Computed properties of Hf2TaC3 (C2/m)

The starting structure is that of HfC (Fm-3m), with 1/3 of the Hf replaced by Ta in one ordered arrangement.

GPAW relaxed the cell in PBEsol, with GPAW's PBE PAW data sets, plane waves to 500 eV, Gaussian smearing of 0.1 eV. A copy was also relaxed with the machine-learned potential PET-OMAD-S.

Computing times, on virtual CPUs of a shared server
Method | k-points | One run
PBEsol (GPAW) | 10×5×10 | 5.5 min on 8 CPUs
PET-OMAD-S | n/a | under 1 s on 1 CPU
One run is the wall time to compute the 12-atom cell from scratch, at fixed geometry with those k-points, plus any analysis of its bands, orbitals and charges, which differs between methods.

The density of states is a broadened average over interpolated bands, and can be 20% or more from the value at the Fermi level itself. The formation energy's elemental references include diamond-cubic C. A review of the runs doubts the density of states from PBEsol (GPAW), as the k-mesh, or the interpolation on it, may be too coarse.

Property | PBEsol | PET-OMAD-S
Formation energy (eV/atom) | −0.922 | −0.958
Volume per atom (Å³) | 11.80 | 11.73
Bulk modulus (GPa) | n/a | 257
Density of states within 0.4 eV of E_F (states/eV per atom) | 0.23 | n/a

It has no band gap in PBEsol, and the states at the Fermi level are mainly Hf d, Ta d and C p.

At 0 K, PET-OMAD-S finds no imaginary vibration in a supercell of 24 atoms.

The crystal is monoclinic (C2/m). Its primitive cell in extended XYZ format, in Å:
12
Lattice="0 3.2169 0 -1.4836 0 6.2745 7.0159 -1.6085 -0.0074" pbc="T T T"
C 4.016 0 2.642
C 5.863 1.608 4.688
C 1.516 1.608 3.625
C 2.213 1.608 0.568
C 3.32 0 5.699
C -0.331 0 1.58
Hf -0.742 1.608 3.137
Hf 0 1.608 0
Hf 1.099 0 5.223
Hf 4.433 1.608 1.044
Ta 1.847 0 2.093
Ta 3.685 1.608 4.175